Computed properties of HfNbO4 (R-3m)

This crystal was modelled from HfZrO4 (R-3m; itself made from HfO2 by substitution) by replacing Zr by Nb.

Structure relaxed by PBEsol in the program VASP. Relaxed separately: the machine-learned potential SevenNet-l3i5.

Computing times, on virtual CPUs of a shared server
Method | k-points | One run
PBEsol (VASP) | 10×10×10 | 2.9 min on 6 CPUs
r2SCAN (VASP) | 10×10×10 | 5 min on 8 CPUs
SevenNet-l3i5 | n/a | 1.3 s on 1 CPU
One run is the wall time to compute the 12-atom cell from scratch, at fixed geometry with those k-points, plus any analysis of its bands, orbitals and charges, which differs between methods.

A machine-learned potential finds that this structure, once disturbed, distorts and gains at least 12 meV per atom. The density of states is a broadened average over interpolated bands, and can be 20% or more from the value at the Fermi level itself.

The crystal is trigonal (R-3m). Its primitive cell in POSCAR format:
HfNbO4
1.0
-3.575 0 0
1.7875 -3.096 0
1.7875 1.032 11.1257
O Nb Hf
8 2 2
Direct
0.377 0.1885 0.5655
0.623 0.8115 0.4345
0.8813 0.9407 0.822
0.1291 0.5646 0.6937
0.3833 0.6917 0.075
0.6167 0.3083 0.925
0.8709 0.4354 0.3063
0.1187 0.0593 0.178
0.2571 0.6285 0.8856
0.7429 0.3715 0.1144
0.247 0.1235 0.3704
0.753 0.8765 0.6296

Property | PBEsol | SevenNet-l3i5
Formation energy (eV/atom) | −3.044 | −2.849
Volume per atom (Å³) | 10.26 | 10.77
Bulk modulus (GPa) | n/a | 254
Density of states within 0.4 eV of E_F (states/eV per atom) | 0.24 | n/a

It has no band gap in PBEsol, and the states at the Fermi level are mainly Nb d.

At 0 K, SevenNet-l3i5 finds it unstable, with imaginary vibration in a supercell of 48 atoms (down to 238i cm⁻¹).